Orthorhombic EuAuAs2 from first principles

The starting structure is that of PrAuAs2 (Cmce), with Pr replaced by Eu.

VASP relaxed the atoms and the lattice in PBE+U, with PBE PAW potentials (As, Eu, Au), a 520 eV cutoff, Gaussian smearing of 0.1 eV, U = 6 eV on Eu f and 7×7×1 k-points along the computed cell's own vectors. The spins are collinear and spin–orbit coupling is left out, so no moment has an orbital part. An atom's moment is the part within a sphere round it, so the atoms' moments needn't add up to the cell's. In a test, a search of spin orders like the one below ended with antiparallel spins for three in four known antiferromagnets, and with parallel ones for seven in eight ferromagnets.

Computing times, on virtual CPUs of a shared server
Method | k-points | Work | Runs | Total CPU time
PBE+U (VASP) | 7×7×1 | 1 cell of 16 atoms, relaxed | 11 | 18 h
A total includes any relaxation, mostly from another method's geometry, and further runs for band edges, spin states, other properties or references, whose cells and meshes can differ.

A machine-learned potential finds that the relaxed structure, once disturbed, distorts and gains about 6 meV per atom or more. The PBE+U formation energy is against the pure elements, each relaxed by the same method, and has no fitted corrections. In a test on known compounds, such values lay typically 0.05 eV per atom from measured enthalpies, and over 0.18 in one case of ten. It doesn't show whether the crystal is stable against other compounds.

The crystal is orthorhombic (Cmce). Its 16-atom cell in fractional coordinates:
a, b, c = 4.266, 4.266, 20.331 Å; α, β, γ = 90°, 90°, 89.11°
As 0.2037 0.2037 0
As 0.2963 0.2963 0.5
As 0.7963 0.7963 0
As 0.7037 0.7037 0.5
As 0.7137 0.2863 0.6671
As 0.2863 0.7137 0.3329
As 0.2137 0.7863 0.8329
As 0.7863 0.2137 0.1671
Eu 0.2142 0.7858 0.6186
Eu 0.7858 0.2142 0.3814
Eu 0.7142 0.2858 0.8814
Eu 0.2858 0.7142 0.1186
Au 0.2818 0.2182 0.25
Au 0.2182 0.2818 0.75
Au 0.7182 0.7818 0.75
Au 0.7818 0.7182 0.25

Spin moments in μB, in the same order of atoms:
PBE+U: 0.00 0.00 0.00 0.00 −0.02 0.02 0.02 −0.02 6.68 −6.68 −6.68 6.68 0.00 0.00 0.00 0.00

Net spin moment of the 16-atom cell: PBE+U gives 0.00 μB
Formation energy: PBE+U gives −0.544 eV/atom
Volume: PBE+U gives 23.12 Å³ per atom

In PBE+U the state given has antiparallel spins that cancel, and no gap or one of under 0.1 eV. Its spins started with sizes of 7 μB on Eu. The crystal was first relaxed from a start with parallel spins, and two other patterns of signs were then tried at that geometry. The lower lay 9 meV per atom of Eu below the first state, so it was relaxed in its turn and is the one given. The first had parallel spins, with a net moment of 27.65 μB for this cell. So small a difference leaves the true order open. The relaxation kept the symmetry of the atoms and their starting spins. Any distortions of under 0.02 Å were then averaged out.